Orthorhombic Mg2BeB2O6 from first principles

This crystal was built from Mg3B2O6 (Pnnm) by replacing 33.3% of the Mg by Be in an ordered pattern.

How was it computed?
VASP relaxed the cell in PBEsol, with PBE PAW potentials (Be, B, O, Mg), a 520 eV cutoff, Gaussian smearing of 0.02 eV. That geometry also served for the hybrid HSE06@PBE (GPAW). A copy was also relaxed with the machine-learned potential MACE-MPA-0.

Computing times, on virtual CPUs of a shared server
Method | k-points | One run
PBEsol (VASP) | 5×4×3 | not given
r2SCAN (VASP) | 5×4×3 | not given
HSE06@PBE (GPAW) | 3×2×2 | 3.9 min on 4 CPUs
MACE-MPA-0 | n/a | 1 s on 1 CPU
One run is the wall time to compute the 22-atom cell from scratch, at fixed geometry with those k-points, plus any analysis of its bands, orbitals and charges, which differs between methods.

A machine-learned potential finds that this structure, once disturbed, distorts and gains at least 43 meV per atom.

Where are the atoms?
data_Mg2BeB2O6
_symmetry_space_group_name_H-M 'Pnn2'
_symmetry_Int_Tables_number 34
_cell_length_a 4.468
_cell_length_b 5.185
_cell_length_c 7.997
_cell_angle_alpha 90
_cell_angle_beta 90
_cell_angle_gamma 90
loop_
_atom_site_label
_atom_site_fract_x
_atom_site_fract_y
_atom_site_fract_z
B1 0.0497 0.2337 0.502
O1 0.6911 0.1877 0.1521
O2 0.2187 0.2781 0.3573
O3 0.7514 0.1693 0.4996
Be1 0.5 0 0.2901
Mg1 0 0.5 0.1886
Mg2 0 0 0.9992

What does the calculation predict?
Property | PBEsol | HSE06@PBE | MACE-MPA-0
Band gap (eV) | 5.71 | 7.73 | n/a
Formation energy (eV/atom) | −2.581 | n/a | −2.633
Volume per atom (Å³) | 8.42 | n/a | 8.73
Harmonic-mean electron mass (m_e) | 0.478 | n/a | n/a

In PBEsol the gap is indirect; the valence edge is mainly O p.

What is known of its stability?
At 0 K, MACE-MPA-0 finds it unstable, with imaginary vibration at the zone centre (down to 250i cm⁻¹).